Relaxed structures: Ti2TaNbCo12

One point defect at a time was put into Ti2TaNbCo12: Ti vacancy; Nb-on-Ti antisite; Co vacancy (next to 8 Co, 2 Ta and 2 Ti). The perfect cell has 32 atoms. Its lattice was held, and the atoms relaxed.

Ti2TaNbCo12 (P4/mmm), relaxed in r2SCAN+rVV10:
{"group": "P4/mmm", "cell": {"a": 7.125, "c": 3.558}, "sites": [["Co", "4j", 0.25, 0.25, 0], ["Co", "4m", 0, 0.253, 0.5], ["Co", "4o", 0.2468, 0.5, 0.5], ["Nb", "1c", 0.5, 0.5, 0], ["Ta", "1a", 0, 0, 0], ["Ti", "2f", 0, 0.5, 0]]}

A neutral Ti vacancy in Ti2TaNbCo12 (P4/mmm), 32-atom cell, spin-polarized, relaxed in r2SCAN:
{"group": "Pmmm", "cell": {"a": 7.137, "b": 7.145, "c": 7.145}, "sites": [["Co", "4u", 0, 0.2402, 0.2595], ["Co", "4v", 0.5, 0.2484, 0.2518], ["Co", "4w", 0.2413, 0, 0.2621], ["Co", "4x", 0.2485, 0.5, 0.2483], ["Co", "4y", 0.2485, 0.2518, 0], ["Co", "4z", 0.2405, 0.2366, 0.5], ["Nb", "1g", 0, 0.5, 0.5], ["Nb", "1h", 0.5, 0.5, 0.5], ["Ta", "1a", 0, 0, 0], ["Ta", "1b", 0.5, 0, 0], ["Ti", "1d", 0.5, 0, 0.5], ["Ti", "1e", 0, 0.5, 0], ["Ti", "1f", 0.5, 0.5, 0]]}

A neutral Ti vacancy in Ti2TaNbCo12 (P4/mmm), 32-atom cell, spin-polarized, relaxed in PBEsol:
{"group": "Pmmm", "cell": {"a": 7.113, "b": 7.118, "c": 7.118}, "sites": [["Co", "4u", 0, 0.2411, 0.2591], ["Co", "4v", 0.5, 0.2498, 0.2506], ["Co", "4w", 0.2413, 0, 0.2624], ["Co", "4x", 0.2498, 0.5, 0.2467], ["Co", "4y", 0.2497, 0.2535, 0], ["Co", "4z", 0.2407, 0.237, 0.5], ["Nb", "1g", 0, 0.5, 0.5], ["Nb", "1h", 0.5, 0.5, 0.5], ["Ta", "1a", 0, 0, 0], ["Ta", "1b", 0.5, 0, 0], ["Ti", "1d", 0.5, 0, 0.5], ["Ti", "1e", 0, 0.5, 0], ["Ti", "1f", 0.5, 0.5, 0]]}

A neutral Ti vacancy in Ti2TaNbCo12 (P4/mmm), 32-atom cell, spin-polarized, relaxed in r2SCAN+rVV10:
{"group": "Pmmm", "cell": {"a": 7.116, "b": 7.125, "c": 7.125}, "sites": [["Co", "4u", 0, 0.2401, 0.2597], ["Co", "4v", 0.5, 0.2484, 0.2518], ["Co", "4w", 0.2411, 0, 0.2622], ["Co", "4x", 0.2485, 0.5, 0.2482], ["Co", "4y", 0.2485, 0.2519, 0], ["Co", "4z", 0.2403, 0.2364, 0.5], ["Nb", "1g", 0, 0.5, 0.5], ["Nb", "1h", 0.5, 0.5, 0.5], ["Ta", "1a", 0, 0, 0], ["Ta", "1b", 0.5, 0, 0], ["Ti", "1d", 0.5, 0, 0.5], ["Ti", "1e", 0, 0.5, 0], ["Ti", "1f", 0.5, 0.5, 0]]}

A neutral Nb-on-Ti antisite in Ti2TaNbCo12 (P4/mmm), 32-atom cell, relaxed in r2SCAN:
{"group": "Pmmm", "cell": {"a": 7.137, "b": 7.145, "c": 7.145}, "sites": [["Co", "4u", 0, 0.2517, 0.2483], ["Co", "4v", 0.5, 0.2502, 0.2498], ["Co", "4w", 0.2516, 0, 0.2514], ["Co", "4x", 0.2502, 0.5, 0.2468], ["Co", "4y", 0.2501, 0.2531, 0], ["Co", "4z", 0.2517, 0.2485, 0.5], ["Nb", "1c", 0, 0, 0.5], ["Nb", "1g", 0, 0.5, 0.5], ["Nb", "1h", 0.5, 0.5, 0.5], ["Ta", "1a", 0, 0, 0], ["Ta", "1b", 0.5, 0, 0], ["Ti", "1d", 0.5, 0, 0.5], ["Ti", "1e", 0, 0.5, 0], ["Ti", "1f", 0.5, 0.5, 0]]}

A neutral Nb-on-Ti antisite in Ti2TaNbCo12 (P4/mmm), 32-atom cell, relaxed in PBEsol:
{"group": "Pmmm", "cell": {"a": 7.113, "b": 7.118, "c": 7.118}, "sites": [["Co", "4u", 0, 0.2519, 0.2484], ["Co", "4v", 0.5, 0.2503, 0.25], ["Co", "4w", 0.2517, 0, 0.2517], ["Co", "4x", 0.2502, 0.5, 0.2467], ["Co", "4y", 0.2502, 0.2535, 0], ["Co", "4z", 0.2518, 0.2485, 0.5], ["Nb", "1c", 0, 0, 0.5], ["Nb", "1g", 0, 0.5, 0.5], ["Nb", "1h", 0.5, 0.5, 0.5], ["Ta", "1a", 0, 0, 0], ["Ta", "1b", 0.5, 0, 0], ["Ti", "1d", 0.5, 0, 0.5], ["Ti", "1e", 0, 0.5, 0], ["Ti", "1f", 0.5, 0.5, 0]]}

A neutral Nb-on-Ti antisite in Ti2TaNbCo12 (P4/mmm), 32-atom cell, relaxed in r2SCAN+rVV10:
{"group": "Pmmm", "cell": {"a": 7.116, "b": 7.125, "c": 7.125}, "sites": [["Co", "4u", 0, 0.2517, 0.2483], ["Co", "4v", 0.5, 0.2502, 0.2498], ["Co", "4w", 0.2517, 0, 0.2514], ["Co", "4x", 0.2502, 0.5, 0.2467], ["Co", "4y", 0.2502, 0.2531, 0], ["Co", "4z", 0.2517, 0.2485, 0.5], ["Nb", "1c", 0, 0, 0.5], ["Nb", "1g", 0, 0.5, 0.5], ["Nb", "1h", 0.5, 0.5, 0.5], ["Ta", "1a", 0, 0, 0], ["Ta", "1b", 0.5, 0, 0], ["Ti", "1d", 0.5, 0, 0.5], ["Ti", "1e", 0, 0.5, 0], ["Ti", "1f", 0.5, 0.5, 0]]}

A neutral Co vacancy (next to 8 Co, 2 Ta and 2 Ti) in Ti2TaNbCo12 (P4/mmm), 32-atom cell, spin-polarized, relaxed in r2SCAN:
{"group": "Pmm2", "cell": {"a": 7.137, "b": 7.145, "c": 7.145}, "sites": [["Co", "1a", 0, 0, 0.2524], ["Co", "1b", 0, 0.5, 0.2454], ["Co", "1b", 0, 0.5, 0.7532], ["Co", "1c", 0.5, 0, 0.2522], ["Co", "1c", 0.5, 0, 0.747], ["Co", "1d", 0.5, 0.5, 0.2465], ["Co", "1d", 0.5, 0.5, 0.7527], ["Co", "2g", 0, 0.2508, 0.5035], ["Co", "2g", 0, 0.2586, 0.997], ["Co", "2h", 0.5, 0.2415, 0.5009], ["Co", "2h", 0.5, 0.2466, 0.9986], ["Co", "4i", 0.2474, 0.2553, 0.7506], ["Co", "4i", 0.2486, 0.2439, 0.2501], ["Nb", "2f", 0.2558, 0.5, 0.4927], ["Ta", "2e", 0.2404, 0, 0.9906], ["Ti", "2e", 0.2405, 0, 0.5101], ["Ti", "2f", 0.258, 0.5, 0.0073]]}

A neutral Co vacancy (next to 8 Co, 2 Ta and 2 Ti) in Ti2TaNbCo12 (P4/mmm), 32-atom cell, spin-polarized, relaxed in PBEsol:
{"group": "Pmm2", "cell": {"a": 7.113, "b": 7.118, "c": 7.118}, "sites": [["Co", "1a", 0, 0, 0.2538], ["Co", "1b", 0, 0.5, 0.2468], ["Co", "1b", 0, 0.5, 0.7529], ["Co", "1c", 0.5, 0, 0.2511], ["Co", "1c", 0.5, 0, 0.7469], ["Co", "1d", 0.5, 0.5, 0.2461], ["Co", "1d", 0.5, 0.5, 0.7531], ["Co", "2g", 0, 0.2507, 0.5003], ["Co", "2g", 0, 0.2576, 0.9986], ["Co", "2h", 0.5, 0.2425, 0.4989], ["Co", "2h", 0.5, 0.2492, 0.0002], ["Co", "4i", 0.2492, 0.2545, 0.7507], ["Co", "4i", 0.2507, 0.2459, 0.2501], ["Nb", "2f", 0.2523, 0.5, 0.4971], ["Ta", "2e", 0.2414, 0, 0.9919], ["Ti", "2e", 0.2408, 0, 0.51], ["Ti", "2f", 0.2532, 0.5, 0.0026]]}

A neutral Co vacancy (next to 8 Co, 2 Ta and 2 Ti) in Ti2TaNbCo12 (P4/mmm), 32-atom cell, spin-polarized, relaxed in r2SCAN+rVV10:
{"group": "Pmm2", "cell": {"a": 7.116, "b": 7.125, "c": 7.125}, "sites": [["Co", "1a", 0, 0, 0.2525], ["Co", "1b", 0, 0.5, 0.2455], ["Co", "1b", 0, 0.5, 0.7533], ["Co", "1c", 0.5, 0, 0.2522], ["Co", "1c", 0.5, 0, 0.7469], ["Co", "1d", 0.5, 0.5, 0.2464], ["Co", "1d", 0.5, 0.5, 0.7527], ["Co", "2g", 0, 0.2505, 0.5036], ["Co", "2g", 0, 0.2586, 0.997], ["Co", "2h", 0.5, 0.2414, 0.5009], ["Co", "2h", 0.5, 0.2467, 0.9985], ["Co", "4i", 0.2473, 0.2551, 0.7506], ["Co", "4i", 0.2486, 0.2439, 0.25], ["Nb", "2f", 0.2555, 0.5, 0.4929], ["Ta", "2e", 0.2401, 0, 0.9903], ["Ti", "2e", 0.2402, 0, 0.5105], ["Ti", "2f", 0.2578, 0.5, 0.007]]}
